Relaxed structures: Be

A uniaxial stress strained pure Be along [0001]. Positive strain is tensile. The atoms and the rest of the lattice relaxed, so that the only stress is the imposed one.

Be (P63/mmc), relaxed in optB88-vdW (VASP):
{"group": "P6_3/mmc", "cell": {"a": 2.267, "c": 3.57}, "sites": [["Be", "2d", "1/3", "2/3", 0.75]]}

Be (P63/mmc), -2.4% uniaxial strain along [0001], relaxed in PBEsol (our DFT code):
{"group": "P6_3/mmc", "cell": {"a": 2.256, "c": 3.479}, "sites": [["Be", "2d", "1/3", "2/3", 0.75]]}

Be (P63/mmc), -2.4% uniaxial strain along [0001], relaxed in optB88-vdW (VASP):
{"group": "P6_3/mmc", "cell": {"a": 2.272, "c": 3.484}, "sites": [["Be", "2d", "1/3", "2/3", 0.75]]}

Be (P63/mmc), -2.4% uniaxial strain along [0001], relaxed in r2SCAN (our DFT code):
{"group": "P6_3/mmc", "cell": {"a": 2.262, "c": 3.49}, "sites": [["Be", "2d", "1/3", "2/3", 0.75]]}

Be (P63/mmc), -1.2% uniaxial strain along [0001], relaxed in PBEsol (our DFT code):
{"group": "P6_3/mmc", "cell": {"a": 2.254, "c": 3.521}, "sites": [["Be", "2d", "1/3", "2/3", 0.75]]}

Be (P63/mmc), -1.2% uniaxial strain along [0001], relaxed in optB88-vdW (VASP):
{"group": "P6_3/mmc", "cell": {"a": 2.269, "c": 3.527}, "sites": [["Be", "2d", "1/3", "2/3", 0.75]]}

Be (P63/mmc), -1.2% uniaxial strain along [0001], relaxed in r2SCAN (our DFT code):
{"group": "P6_3/mmc", "cell": {"a": 2.26, "c": 3.533}, "sites": [["Be", "2d", "1/3", "2/3", 0.75]]}

Be (P63/mmc), +1.2% uniaxial strain along [0001], relaxed in PBEsol (our DFT code):
{"group": "P6_3/mmc", "cell": {"a": 2.253, "c": 3.607}, "sites": [["Be", "2d", "1/3", "2/3", 0.75]]}

Be (P63/mmc), +1.2% uniaxial strain along [0001], relaxed in optB88-vdW (VASP):
{"group": "P6_3/mmc", "cell": {"a": 2.266, "c": 3.613}, "sites": [["Be", "2d", "1/3", "2/3", 0.75]]}

Be (P63/mmc), +1.2% uniaxial strain along [0001], relaxed in r2SCAN (our DFT code):
{"group": "P6_3/mmc", "cell": {"a": 2.26, "c": 3.619}, "sites": [["Be", "2d", "1/3", "2/3", 0.75]]}

Be (P63/mmc), +2.4% uniaxial strain along [0001], relaxed in PBEsol (our DFT code):
{"group": "P6_3/mmc", "cell": {"a": 2.252, "c": 3.65}, "sites": [["Be", "2d", "1/3", "2/3", 0.75]]}

Be (P63/mmc), +2.4% uniaxial strain along [0001], relaxed in optB88-vdW (VASP):
{"group": "P6_3/mmc", "cell": {"a": 2.265, "c": 3.656}, "sites": [["Be", "2d", "1/3", "2/3", 0.75]]}

Be (P63/mmc), +2.4% uniaxial strain along [0001], relaxed in r2SCAN (our DFT code):
{"group": "P6_3/mmc", "cell": {"a": 2.26, "c": 3.662}, "sites": [["Be", "2d", "1/3", "2/3", 0.75]]}

Be (P63/mmc), +2.4% uniaxial strain along [0001], other dimensions held, relaxed in PBEsol (our DFT code):
{"group": "P6_3/mmc", "cell": {"a": 2.253, "c": 3.65}, "sites": [["Be", "2d", "1/3", "2/3", 0.75]]}

Be (P63/mmc), +2.4% uniaxial strain along [0001], other dimensions held, relaxed in optB88-vdW (VASP):
{"group": "P6_3/mmc", "cell": {"a": 2.267, "c": 3.656}, "sites": [["Be", "2d", "1/3", "2/3", 0.75]]}

Be (P63/mmc), +2.4% uniaxial strain along [0001], other dimensions held, relaxed in r2SCAN (our DFT code):
{"group": "P6_3/mmc", "cell": {"a": 2.26, "c": 3.662}, "sites": [["Be", "2d", "1/3", "2/3", 0.75]]}
